HgZn2Se3 (C2)

HgZn2Se3 was built from HgZn2Te3 (C2; itself made from ZnTe by substitution) by replacing Te by Se.

r2SCAN: meta-GGA DFT (our DFT code), gave the structure
HSE06: hybrid DFT (our DFT code), at the r2SCAN geometry

Computing times, on virtual CPUs of a shared AMD EPYC server
Method | k-points | One run
r2SCAN (our DFT code) | 8×8×3 | 76 s on 1 CPU
r2SCAN+D3(BJ) (GPAW) | 8×8×3 | not given
TASK (GPAW) | 8×8×3 | not given
r2SCANh (VASP) | 5×5×2 | not given
HSE06 (our DFT code) | 5×5×2 | 84 s on 1 CPU
One run is the wall time to compute the 6-atom cell from scratch, at fixed geometry with those k-points, plus any analysis of its bands, orbitals and charges, which differs between methods.

Spin-orbit coupling is left out of the properties listed below, though the crystal holds Hg. For the thermal conductivity, force constants were fitted to randomly displaced supercells, with k-meshes of their own, for the phonons' Boltzmann equation with three-phonon, four-phonon and isotope scattering. The crystal is perfect, ordered and at its 0 K volume, and conduction and scattering by electrons are left out. With r2SCAN or PBEsol, half of about 90 measured crystals came within a fifth and nine in ten within a factor of 2, not counting the softest and most anharmonic, for which no value is given. Heat that tunnels between modes is added, by Wigner's formula. A random alloy can conduct several times less than an ordered one, and tens of times less if its masses differ widely. A learned potential lacks long-range dipole forces, and is typically 10 to 25% from DFT.

The crystal is monoclinic (C2). Its primitive cell in POSCAR format:
HgZn2Se3
1.0
3.616 -1.9806 -0.1419
3.616 1.9806 -0.1419
-0.3631 0 9.5281
Zn Se Hg
2 3 1
Direct
0.0115 0.434 0.8439
0.566 0.9885 0.1561
0.028 0.457 0.3089
0.5294 0.4706 0
0.543 0.972 0.6911
0.3221 0.6779 0.5

At 0 K, r2SCAN finds no imaginary vibration at the zone centre.

Property | Method and value
Band gap (eV) | r2SCAN gives 1.05, HSE06 gives 1.46
Formation energy (eV/atom) | r2SCAN gives −0.525
Volume per atom (Å³) | r2SCAN gives 22.71
Mean lattice thermal conductivity at 300 K (W/(m K)) | r2SCAN gives 1.84

In r2SCAN the gap is indirect; the valence edge is mainly Se p. Local-orbital LDA in the program CP2K disagrees on the band gap, giving 0.49 eV. LDA in the program VASP disagrees on the band gap, giving 0.52 eV.